Trigonal CuPS2 from first principles

This crystal was built from CuAsSe2 (R3m) by replacing Se by S, then replacing As by P.

Method
The geometry is from PBEsol (VASP, 500 eV cutoff) under symmetry constraints. Values from the machine-learned potential MACE-MPA-0 follow a separate relaxation.

Computing times, on virtual CPUs of a shared Intel Xeon server
Method | k-points | One run
PBEsol (VASP) | 12×12×12 | 2.3 min on 1 CPU
MACE-MPA-0 | n/a | under 1 s on 1 CPU
One run is the wall time to compute the 4-atom cell from scratch, at fixed geometry with those k-points, plus any analysis of its bands, orbitals and charges, which differs between methods.

A machine-learned potential finds that this structure, once disturbed, distorts and gains at least 73 meV per atom. The formation energy's elemental references include orthorhombic P and the S8 molecule. The Fermi velocity is from interpolated bands, which at times puts it 10 to 20% too low. The density of states is a broadened average over interpolated bands, and can be 20% or more from the value at the Fermi level itself.

Structure
The crystal is trigonal (R3m). Its primitive cell in extended XYZ format, in Å:
4
Lattice="-1.9902 3.447 0 1.9902 3.447 0 -1.9902 -1.149 -5.2744" pbc="T T T"
Cu -1.99 1.149 -2.763
P -1.99 3.447 -0.078
S 0 2.298 -3.256
S 0 4.596 -0.48

Properties
Formation energy (eV/atom): PBEsol gives −0.063, MACE-MPA-0 gives −0.015
Volume per atom (Å³): PBEsol gives 18.09, MACE-MPA-0 gives 19.19
Density of states at E_F (states/eV per atom): PBEsol gives 0.25
Mean Fermi velocity (10⁵ m/s): PBEsol gives 2.7

It has no band gap in PBEsol, and the states at the Fermi level are mainly P p and S p.

Stability
At 0 K, MACE-MPA-0 finds it unstable, with imaginary vibration at the zone centre (down to 232i cm⁻¹).